Crystal record: CdHgBr2I2 (Pmm2)

The starting structure is that of HgI2 (P4_2/nmc), with 1/2 of the Hg replaced by Cd and 1/2 of the I replaced by Br in one ordered arrangement.

Method
The geometry is from PBE+D3(BJ) (VASP, 450 eV cutoff) under symmetry constraints. Single-point runs followed with G0W0@LDA (ABINIT). Values from the machine-learned potential PET-OMAD-S+D3(BJ) follow a separate relaxation.

Computing times, on virtual CPUs of a shared server
Method | k-points | One run
PBE+D3(BJ) (VASP) | 6×6×2 | not given
r2SCAN+D4 (VASP) | 6×6×2 | not given
HSE06@PBE (GPAW) | 4×4×1 | 49 s on 2 CPUs
G0W0@LDA (ABINIT) | 3×3×1 | not given
PET-OMAD-S+D3(BJ) | n/a | under 1 s on 1 CPU
One run is the wall time to compute the 6-atom cell from scratch, at fixed geometry with those k-points, plus any analysis of its bands, orbitals and charges, which differs between methods.

The G0W0@LDA gap is rough, as its k-mesh is coarse. Spin-orbit coupling is left out of the properties listed below, though the crystal holds Hg and I. The formation energy's elemental references include the Br2 molecule and the I2 molecule.

Structure
Orthorhombic, Pmm2 (No. 25), with a = 4.302 Å, b = 4.311 Å, c = 11.845 Å
Br 1c (1/2, 0, 0.6420), 1c (1/2, 0, 0.1383)
Cd 1d (1/2, 1/2, 0.0064)
I 1b (0, 1/2, 0.8560), 1b (0, 1/2, 0.3526)
Hg 1a (0, 0, 0.5047)

Properties
Property | Method and value
Band gap (eV) | PBE+D3(BJ) gives 1.42, G0W0@LDA gives 2.52
Formation energy (eV/atom) | PBE+D3(BJ) gives −0.751, PET-OMAD-S+D3(BJ) gives −0.762
Volume per atom (Å³) | PBE+D3(BJ) gives 36.61, PET-OMAD-S+D3(BJ) gives 33.40
Harmonic-mean electron mass (m_e) | PBE+D3(BJ) gives 0.246
Mean electronic permittivity | PBE+D3(BJ) gives 4.91

In PBE+D3(BJ) the gap is direct; the valence edge is mainly I p and Br p.

Stability
At 0 K, PBE+D3(BJ) finds a vibration that is very soft or unstable.